Monoclinic ZrTa2Ga9 from first principles

The starting structure is that of TaGa3 (I4/mmm), with 1/3 of the Ta replaced by Zr in one ordered arrangement.

PBEsol: plane-wave DFT (GPAW), gave the structure
SevenNet-0: machine-learned potential, relaxed for itself

Computing times, on virtual CPUs of a shared server
Method | k-points | One run
PBEsol (GPAW) | 6×6×6 | 2.4 min on 8 CPUs
SevenNet-0 | n/a | under 1 s on 1 CPU
One run is the wall time to compute the 12-atom cell from scratch, at fixed geometry with those k-points, plus any analysis of its bands, orbitals and charges, which differs between methods.

The density of states is a broadened average over interpolated bands, and can be 20% or more from the value at the Fermi level itself.

The crystal is monoclinic (C2/m). Its primitive cell in POSCAR format:
ZrTa2Ga9
1.0
6.9556 -2.6947 -0.0327
6.9556 2.6947 -0.0327
-0.6681 0 5.1102
Ga Zr Ta
9 1 2
Direct
0.5 0.5 0.5
0.9172 0.4178 0.3323
0.7489 0.2511 0
0.1685 0.1685 0.8364
0.5822 0.0828 0.6677
0.4178 0.9172 0.3323
0.8315 0.8315 0.1636
0.2511 0.7489 0
0.0828 0.5822 0.6677
0 0 0.5
0.666 0.666 0.8302
0.334 0.334 0.1698

At 0 K, SevenNet-0 finds no imaginary vibration in a supercell of 24 atoms.

Property | Method and value
Formation energy (eV/atom) | PBEsol gives −0.349, SevenNet-0 gives −0.284
Volume per atom (Å³) | PBEsol gives 15.95, SevenNet-0 gives 16.61
Bulk modulus (GPa) | SevenNet-0 gives 107
Density of states within 0.4 eV of E_F (states/eV per atom) | PBEsol gives 0.21

It has no band gap in PBEsol, and the states at the Fermi level are mainly Ta d and Zr d.